Crystal record: TaRe2Mo2P5 (Amm2)

TaRe2Mo2P5 was modelled from TaW2Mo2P5 (Amm2; itself made from MoP by substitution) by replacing W by Re.

Method
Structure relaxed by PBE in the program VASP. Relaxed separately: the machine-learned potential MACE-MPA-0.

Computing times, on virtual CPUs of a shared server
Method | k-points | One run
PBE (VASP) | 11×10×10 | 9.4 min on 8 CPUs
r2SCAN+rVV10 (VASP) | 11×10×10 | 7.1 min on 12 CPUs
MACE-MPA-0 | n/a | under 1 s on 1 CPU
One run is the wall time to compute the 10-atom cell from scratch, at fixed geometry with those k-points, plus any analysis of its bands, orbitals and charges, which differs between methods.

The density of states is a broadened average over interpolated bands, and can be 20% or more from the value at the Fermi level itself. The formation energy's elemental references include orthorhombic P.

Structure
data_TaRe2Mo2P5
_symmetry_space_group_name_H-M 'Amm2'
_symmetry_Int_Tables_number 38
_cell_length_a 3.175
_cell_length_b 3.272
_cell_length_c 28.292
_cell_angle_alpha 90
_cell_angle_beta 90
_cell_angle_gamma 90
loop_
_atom_site_label
_atom_site_fract_x
_atom_site_fract_y
_atom_site_fract_z
P1 0.5 0 0.931
P2 0.5 0 0.332
P3 0.5 0 0.733
P4 0.5 0 0.1346
P5 0.5 0 0.5354
Mo1 0 0 0.2016
Mo2 0 0 0.6024
Ta1 0 0 0.9992
Re1 0 0 0.3982
Re2 0 0 0.7992

Properties
Property | Method and value
Formation energy (eV/atom) | PBE gives −0.500, MACE-MPA-0 gives −0.515
Volume per atom (Å³) | PBE gives 14.69, MACE-MPA-0 gives 14.04
Bulk modulus (GPa) | MACE-MPA-0 gives 293
Density of states at E_F (states/eV per atom) | PBE gives 0.52

It has no band gap in PBE, and the states at the Fermi level are mainly Re d and Mo d.

Stability
At 0 K, MACE-MPA-0 finds it unstable, with imaginary vibration in a supercell of 40 atoms (down to 82i cm⁻¹).